Relaxed structures: In4Al3As4Sb3

In In4Al3As4Sb3, every Sb atom was replaced by P or Bi. Each began in the structure of In4Al3As4Sb3, and the atoms and the lattice relaxed within its symmetry.

In4Al3As4Sb3 (R3m), relaxed in r2SCAN (VASP):
{"group": "R3m", "cell": {"a": 4.328, "c": 74.59}, "sites": [["Al", "3a", 0, 0, 0.2456], ["Al", "3a", 0, 0, 0.5366], ["Al", "3a", 0, 0, 0.8273], ["As", "3a", 0, 0, 0.5696], ["As", "3a", 0, 0, 0.7123], ["As", "3a", 0, 0, 0.8604], ["As", "3a", 0, 0, 0.9984], ["In", "3a", 0, 0, 0.1107], ["In", "3a", 0, 0, 0.3908], ["In", "3a", 0, 0, 0.6768], ["In", "3a", 0, 0, 0.9631], ["Sb", "3a", 0, 0, 0.1484], ["Sb", "3a", 0, 0, 0.2813], ["Sb", "3a", 0, 0, 0.4287]]}

In4Al3As4Sb3 (R3m), relaxed in PBEsol (VASP):
{"group": "R3m", "cell": {"a": 4.316, "c": 74.335}, "sites": [["Al", "3a", 0, 0, 0.2456], ["Al", "3a", 0, 0, 0.5365], ["Al", "3a", 0, 0, 0.8273], ["As", "3a", 0, 0, 0.5697], ["As", "3a", 0, 0, 0.7123], ["As", "3a", 0, 0, 0.8605], ["As", "3a", 0, 0, 0.9984], ["In", "3a", 0, 0, 0.1107], ["In", "3a", 0, 0, 0.3908], ["In", "3a", 0, 0, 0.6768], ["In", "3a", 0, 0, 0.9632], ["Sb", "3a", 0, 0, 0.1483], ["Sb", "3a", 0, 0, 0.2813], ["Sb", "3a", 0, 0, 0.4286]]}

In4Al3As4P3 (R3m), relaxed in r2SCAN (VASP):
{"group": "R3m", "cell": {"a": 4.122, "c": 70.945}, "sites": [["Al", "3a", 0, 0, 0.1768], ["Al", "3a", 0, 0, 0.4645], ["Al", "3a", 0, 0, 0.7523], ["As", "3a", 0, 0, 0.0029], ["As", "3a", 0, 0, 0.1421], ["As", "3a", 0, 0, 0.2852], ["As", "3a", 0, 0, 0.4298], ["In", "3a", 0, 0, 0.0399], ["In", "3a", 0, 0, 0.3221], ["In", "3a", 0, 0, 0.6044], ["In", "3a", 0, 0, 0.8893], ["P", "3a", 0, 0, 0.5685], ["P", "3a", 0, 0, 0.719], ["P", "3a", 0, 0, 0.8531]]}

In4Al3As4P3 (R3m), relaxed in PBEsol (VASP):
{"group": "R3m", "cell": {"a": 4.115, "c": 70.751}, "sites": [["Al", "3a", 0, 0, 0.1771], ["Al", "3a", 0, 0, 0.4646], ["Al", "3a", 0, 0, 0.7522], ["As", "3a", 0, 0, 0.0028], ["As", "3a", 0, 0, 0.1422], ["As", "3a", 0, 0, 0.2851], ["As", "3a", 0, 0, 0.4298], ["In", "3a", 0, 0, 0.0399], ["In", "3a", 0, 0, 0.3221], ["In", "3a", 0, 0, 0.6043], ["In", "3a", 0, 0, 0.8894], ["P", "3a", 0, 0, 0.5685], ["P", "3a", 0, 0, 0.7189], ["P", "3a", 0, 0, 0.8532]]}

In4Al3As4Bi3 (R3m), relaxed in PBEsol (VASP):
{"group": "R3m", "cell": {"a": 4.361, "c": 75.704}, "sites": [["Al", "3a", 0, 0, 0.2448], ["Al", "3a", 0, 0, 0.5368], ["Al", "3a", 0, 0, 0.8287], ["As", "3a", 0, 0, 0.5695], ["As", "3a", 0, 0, 0.7116], ["As", "3a", 0, 0, 0.8613], ["As", "3a", 0, 0, 0.9987], ["Bi", "3a", 0, 0, 0.1489], ["Bi", "3a", 0, 0, 0.281], ["Bi", "3a", 0, 0, 0.4277], ["In", "3a", 0, 0, 0.111], ["In", "3a", 0, 0, 0.3893], ["In", "3a", 0, 0, 0.6765], ["In", "3a", 0, 0, 0.9641]]}

In4Al3As4Bi3 (R3m), held on the lattice of In4Al3As4Sb3, relaxed in r2SCAN (VASP):
{"group": "R3m", "cell": {"a": 4.328, "c": 74.581}, "sites": [["Al", "3a", 0, 0, 0.1714], ["Al", "3a", 0, 0, 0.4632], ["Al", "3a", 0, 0, 0.7552], ["As", "3a", 0, 0, 0.0013], ["As", "3a", 0, 0, 0.1387], ["As", "3a", 0, 0, 0.2884], ["As", "3a", 0, 0, 0.4304], ["Bi", "3a", 0, 0, 0.5722], ["Bi", "3a", 0, 0, 0.7191], ["Bi", "3a", 0, 0, 0.8509], ["In", "3a", 0, 0, 0.0361], ["In", "3a", 0, 0, 0.3235], ["In", "3a", 0, 0, 0.6106], ["In", "3a", 0, 0, 0.889]]}

In4Al3As4Bi3 (R3m), held on the lattice of In4Al3As4Sb3, relaxed in PBEsol (VASP):
{"group": "R3m", "cell": {"a": 4.317, "c": 74.324}, "sites": [["Al", "3a", 0, 0, 0.2445], ["Al", "3a", 0, 0, 0.5367], ["Al", "3a", 0, 0, 0.8287], ["As", "3a", 0, 0, 0.5697], ["As", "3a", 0, 0, 0.7117], ["As", "3a", 0, 0, 0.8616], ["As", "3a", 0, 0, 0.9988], ["Bi", "3a", 0, 0, 0.1491], ["Bi", "3a", 0, 0, 0.2808], ["Bi", "3a", 0, 0, 0.4276], ["In", "3a", 0, 0, 0.1111], ["In", "3a", 0, 0, 0.3893], ["In", "3a", 0, 0, 0.6765], ["In", "3a", 0, 0, 0.964]]}
